Crystal record: NaInBiH (P63mc)

NaInBiH was modelled from NaAlAsH (P63mc) by replacing Al by In, then replacing As by Bi.

HSE06: hybrid DFT (VASP), gave the structure
r2SCAN: meta-GGA DFT (VASP), relaxed for itself
PET-MAD-S 1.6: machine-learned potential, relaxed for itself
MS2: meta-GGA DFT (GPAW), at the HSE06 geometry

Computing times, on virtual CPUs of a shared Intel Xeon server
Method | k-points | One run
HSE06 (VASP) | 5×5×2 | not given
r2SCAN (VASP) | 7×7×2 | not given
MS2 (GPAW) | 7×7×2 | 3.5 min on 2 CPUs
r2SCAN-L (VASP) | 7×7×2 | not given
TPSSh (VASP) | 4×4×1 | not given
PET-MAD-S 1.6 | n/a | under 1 s on 1 CPU
One run is the wall time to compute the 8-atom cell from scratch, at fixed geometry with those k-points, plus any analysis of its bands, orbitals and charges, which differs between methods. Semilocal runs correct the energies, forces and stresses of HSE06 (VASP) for a coarse k-mesh, and a single run's time leaves them out.

Spin-orbit coupling is left out of the properties listed below, though the crystal holds Bi. The HSE06 k-mesh is coarse, which can put its gap about 0.05 eV off.

The crystal is hexagonal (P63mc). Its primitive cell in extended XYZ format, in Å:
8
Lattice="4.6232 0 0 -2.3116 4.0038 0 0 0 11.3467" pbc="T T T"
H 0 0 0.684
H 0 0 6.357
Na 0 2.669 0.142
Na 2.312 1.335 5.816
In 0 0 2.497
In 0 0 8.17
Bi 0 2.669 3.643
Bi 2.312 1.335 9.316

Na has 3 H at 2.72 Å.

At 0 K, PET-MAD-S 1.6 finds no imaginary vibration in a supercell of 32 atoms.

Property | Method and value
Band gap (eV) | HSE06 gives 0.53, r2SCAN gives 0.43, MS2 gives 0.18
Formation energy (eV/atom) | HSE06 gives −0.168, r2SCAN gives −0.208, PET-MAD-S 1.6 gives −0.206
Volume per atom (Å³) | HSE06 gives 26.25, r2SCAN gives 25.96, PET-MAD-S 1.6 gives 25.82
Bulk modulus (GPa) | PET-MAD-S 1.6 gives 25
Harmonic-mean electron mass (m_e) | r2SCAN gives 0.041
Harmonic-mean hole mass (m_e) | r2SCAN gives 0.10

In HSE06 the gap is direct; the valence edge is mainly Bi p and In p; the conduction edge is mainly In s and Bi p.